Relaxed structures: Ge7Si

In Ge7Si, every Si atom was replaced by C or Sn. Each began in the structure of Ge7Si, and the atoms and the lattice relaxed within its symmetry.

Ge7Sn (R3), relaxed in LDA (VASP):
{"group": "R3", "cell": {"a": 10.019, "c": 5.927}, "sites": [["Ge", "3a", 0, 0, 0.7392], ["Ge", "9b", 0.0267, 0.2627, 0.7628], ["Ge", "9b", 0.0952, 0.7077, 0.8957], ["Sn", "3a", 0, 0, 0.2853]]}
